Relaxed structures: SnF4

In SnF4, every F atom was replaced by Cl or Br. Each began in the structure of SnF4, and the atoms and the lattice relaxed within its symmetry.

SnF4 (I4/mmm), relaxed in PBE+D3(BJ) (Quantum ESPRESSO):
{"group": "I4/mmm", "cell": {"a": 4.135, "c": 8.104}, "sites": [["F", "4c", 0, 0.5, 0], ["F", "4e", 0, 0, 0.2352], ["Sn", "2a", 0, 0, 0]]}

SnF4 (I4/mmm), relaxed in LDA (VASP):
{"group": "I4/mmm", "cell": {"a": 4.05, "c": 7.488}, "sites": [["F", "4c", 0, 0.5, 0], ["F", "4e", 0, 0, 0.2522], ["Sn", "2a", 0, 0, 0]]}

SnCl4 (I4/mmm), unstable to distortion according to a learned potential, relaxed in PBE+D3(BJ) (Quantum ESPRESSO):
{"group": "I4/mmm", "cell": {"a": 5.175, "c": 10.095}, "sites": [["Cl", "4c", 0, 0.5, 0], ["Cl", "4e", 0, 0, 0.2295], ["Sn", "2a", 0, 0, 0]]}

SnCl4 (I4/mmm), unstable to distortion according to a learned potential, relaxed in LDA (VASP):
{"group": "I4/mmm", "cell": {"a": 5.083, "c": 9.532}, "sites": [["Cl", "4c", 0, 0.5, 0], ["Cl", "4e", 0, 0, 0.2411], ["Sn", "2a", 0, 0, 0]]}

SnBr4 (I4/mmm), unstable to distortion according to a learned potential, relaxed in PBE+D3(BJ) (Quantum ESPRESSO):
{"group": "I4/mmm", "cell": {"a": 5.552, "c": 10.307}, "sites": [["Br", "4c", 0, 0.5, 0], ["Br", "4e", 0, 0, 0.2412], ["Sn", "2a", 0, 0, 0]]}

SnBr4 (I4/mmm), unstable to distortion according to a learned potential, relaxed in LDA (VASP):
{"group": "I4/mmm", "cell": {"a": 5.449, "c": 9.898}, "sites": [["Br", "4c", 0, 0.5, 0], ["Br", "4e", 0, 0, 0.2487], ["Sn", "2a", 0, 0, 0]]}
